Relaxed structures: Bi3SbSeTe5

Sheets with different numbers of (001) layers were taken from layered Bi3SbSeTe5, stacked as in the bulk. Indices refer to the conventional cell of the ordered crystal (Pm). Each sheet stands free in vacuum, and its atoms and in-plane lattice relaxed.

A sheet of Bi3SbSeTe5 (Pm), 1 layer, relaxed in PBE+D3(BJ) (VASP):
10
Lattice="4.2771 0 0 0 7.4247 0 0 0 20.5984" pbc="T T F"
Te 2.139 1.155 6.446
Se 0 5.02 6.74
Bi 0 2.501 8.175
Sb 2.139 6.161 8.186
Te 2.139 3.733 10.238
Te 0 7.405 10.174
Bi 2.139 1.235 12.254
Bi 0 4.953 12.323
Te 0 2.463 14.059
Te 2.139 6.209 14.085

A sheet of Bi3SbSeTe5 (Pm), 2 layers, relaxed in PBE+D3(BJ) (VASP):
20
Lattice="4.2927 0 0 0 7.4418 0 0 0 30.6947" pbc="T T F"
Te 2.146 1.138 6.478
Se 0 4.995 6.759
Bi 0 2.475 8.213
Sb 2.146 6.138 8.184
Te 0 7.371 10.173
Te 2.146 3.729 10.268
Bi 2.146 1.195 12.209
Bi 0 4.935 12.377
Te 0 2.393 14.035
Te 2.146 6.226 14.125
Te 2.146 3.645 16.556
Se 0 0.043 16.802
Sb 2.146 1.192 18.268
Bi 0 4.988 18.287
Te 0 2.435 20.237
Te 2.146 6.212 20.335
Bi 2.146 3.7 22.327
Bi 0 7.433 22.409
Te 0 4.925 24.122
Te 2.146 1.248 24.163
